Relaxed structures: TaWGeSi3

Films of TaWGeSi3 with (010) faces were cut to different thicknesses. Each has the bulk's composition, and bare surfaces. Indices refer to the conventional cell of the ordered crystal (Amm2). The in-plane lattice was held at the bulk's, and all atoms relaxed.

The (010) surface of TaWGeSi3 (Amm2), 4.6 Å film, relaxed in PBEsol (GPAW):
12
Lattice="8.0558 0 0 0 4.6102 0 0 0 15.3068" pbc="T T F"
Ge 5.612 2.305 6.061
Si 2.439 2.305 6.275
Ta 4.005 0 6.482
Si 1.325 0 6.592
Si 6.743 0 6.594
W 0.016 2.305 7.066
W 4.044 2.305 8.241
Si 2.715 0 8.713
Si 5.353 0 8.715
Ta 8.033 0 8.824
Si 6.466 2.305 9.032
Ge 1.584 2.305 9.246

The (010) surface of TaWGeSi3 (Amm2), 6.9 Å film, relaxed in PBEsol (GPAW):
18
Lattice="8.0558 0 0 0 4.6102 0 0 0 17.6136" pbc="T T F"
Si 1.279 0 6.435
Si 6.82 0 6.446
Ge 5.356 2.305 6.357
Si 2.657 2.305 6.533
Ta 3.994 0 6.561
W 0.006 2.305 6.689
Si 2.742 0 8.807
Si 5.336 0 8.807
Ta 8.047 0 8.807
Ge 1.368 2.305 8.807
W 4.059 2.305 8.807
Si 6.698 2.305 8.807
W 0.006 2.305 10.925
Ta 3.994 0 11.053
Si 2.657 2.305 11.08
Si 1.279 0 11.179
Si 6.82 0 11.168
Ge 5.356 2.305 11.257

The (010) surface of TaWGeSi3 (Amm2), 9.2 Å film, relaxed in PBEsol (GPAW):
24
Lattice="8.0558 0 0 0 4.6102 0 0 0 19.9204" pbc="T T F"
Ge 5.36 2.305 6.317
Si 6.851 0 6.44
Si 1.288 0 6.485
Ta 3.982 0 6.487
Si 2.634 2.305 6.54
W 0.023 2.305 6.688
Si 5.347 0 8.728
Si 2.721 0 8.767
Ta 8.039 0 8.836
W 4.034 2.305 8.802
Si 6.701 2.305 8.78
Ge 1.354 2.305 8.853
Ta 4.011 0 11.084
W 0.006 2.305 11.118
Si 2.673 2.305 11.141
Ge 5.382 2.305 11.068
Si 1.319 0 11.192
Si 6.749 0 11.153
W 4.051 2.305 13.232
Si 5.316 0 13.435
Ta 8.01 0 13.434
Si 6.662 2.305 13.381
Si 2.823 0 13.48
Ge 1.332 2.305 13.603
